TiNb4CN4 (P3m1)

TiNb4CN4 was derived from TaNb4CN4 (P3m1; itself made from NbN by substitution) by replacing Ta by Ti.

The geometry is from r2SCAN (500 eV cutoff) under symmetry constraints. Values from PBEsol follow a separate relaxation.

Computing times, on virtual CPUs of a shared AMD EPYC server
Method | k-points | One run
r2SCAN | 13×13×2 | 41 s on 1 CPU
PBEsol | 13×13×2 | 32 s on 1 CPU
HSE06 | 12×12×2 | 52 s on 4 CPUs
One run is the wall time to compute the 10-atom cell from scratch, at fixed geometry with those k-points, plus any analysis of its bands, orbitals and charges, which differs between methods.

The formation energy's elemental references include diamond-cubic C. The resistivity is only the part that phonons cause in a perfect, ordered crystal, by the Boltzmann equation with harmonic phonons and no thermal expansion. In tests, half of 74 compounds measured 1.1 to 2 times r2SCAN's value, or 1.2 to 2.1 times PBEsol's, in part from their defects. A quarter measured more, carbides often several times as much, and a few about a third less than was computed. The mean over directions is the inverse of the mean conductivity, and is near a polycrystal's value.

data_TiNb4CN4
_symmetry_space_group_name_H-M 'P3m1'
_symmetry_Int_Tables_number 156
_cell_length_a 2.964
_cell_length_b 2.964
_cell_length_c 14.15
_cell_angle_alpha 90
_cell_angle_beta 90
_cell_angle_gamma 120
loop_
_atom_site_label
_atom_site_fract_x
_atom_site_fract_y
_atom_site_fract_z
C1 0 0 0.8023
N1 0 0 0.0068
N2 0 0 0.1968
N3 0 0 0.397
N4 0 0 0.5973
Nb1 0.3333 0.6667 0.2956
Nb2 0.3333 0.6667 0.4986
Nb3 0.3333 0.6667 0.7025
Nb4 0.3333 0.6667 0.9034
Ti1 0.3333 0.6667 0.0997

At 0 K, r2SCAN finds no imaginary vibration in a supercell of 500 atoms.

Method | Formation energy (eV/atom) | Volume per atom (Å³) | Resistivity from phonons at 300 K (mean over directions), in μΩ cm | Bulk modulus (GPa)
r2SCAN | −1.179 | 10.77 | 59.2 | n/a
PBEsol | −1.171 | 10.56 | 32.9 | 312

It has no band gap in r2SCAN, and the states at the Fermi level are mainly Nb d and Ti d. It has none in HSE06 either.